Crystal record: ZnCdGa2O5 (R3m)

ZnCdGa2O5 was modelled from Cd2In2O5 (R3m) by replacing In by Ga, then making a 1 + 1 superlattice of Cd and Zn (0001) planes (on the ordered crystal's own axes).

Structure relaxed by r2SCAN in the program VASP. Also run on that structure: the hybrid HSE06 (VASP). Relaxed separately: PBEsol (VASP) and the machine-learned potential MACE-MPA-0.

Computing times, on virtual CPUs of a shared Intel Xeon server
Method | k-points | One run
r2SCAN (VASP) | 9×9×9 | 3.3 min on 6 CPUs
PBEsol (VASP) | 9×9×9 | 2 min on 2 CPUs
r2SCAN+D4 (VASP) | 9×9×9 | 14 min on 2 CPUs
TASK (VASP) | 9×9×9 | 7.8 min on 2 CPUs
HSE06 (VASP) | 5×5×5 | 18 min on 16 CPUs
MACE-MPA-0 | n/a | under 1 s on 1 CPU
One run is the wall time to compute the 9-atom cell from scratch, at fixed geometry with those k-points, plus any analysis of its bands, orbitals and charges, which differs between methods.

Property | Method and value
Band gap (eV) | r2SCAN gives 0.74, HSE06 gives 1.93, PBEsol gives 0.32
Formation energy (eV/atom) | r2SCAN gives −1.714, PBEsol gives −1.573, MACE-MPA-0 gives −1.641
Volume per atom (Å³) | r2SCAN gives 11.76, PBEsol gives 11.74, MACE-MPA-0 gives 12.23
Bulk modulus (GPa) | MACE-MPA-0 gives 139
Harmonic-mean electron mass (m_e) | r2SCAN gives 0.204, PBEsol gives 0.142
Harmonic-mean hole mass (m_e) | r2SCAN gives 1.07, PBEsol gives 0.74

In r2SCAN the gap is direct; the valence edge is mainly O p and Zn d.

At 0 K, MACE-MPA-0 finds no imaginary vibration in a supercell of 36 atoms.

The crystal is trigonal (R3m). Its primitive cell in extended XYZ format, in Å:
9
Lattice="3.2313 0 0 -1.6156 2.7984 0 1.6156 0.9328 11.7039" pbc="T T T"
O 1.616 0.933 9.083
O 1.616 0.933 3.831
O 3.231 1.866 11.049
O 3.231 1.866 7.072
O 1.616 2.798 1.955
Zn 1.616 0.933 11.646
Cd 1.616 0.933 6.001
Ga 3.231 1.866 9.018
Ga 0 1.866 2.862

Zn has 4 O at 1.96 to 2.01 Å; Cd has 4 O at 2.15 to 2.17 Å.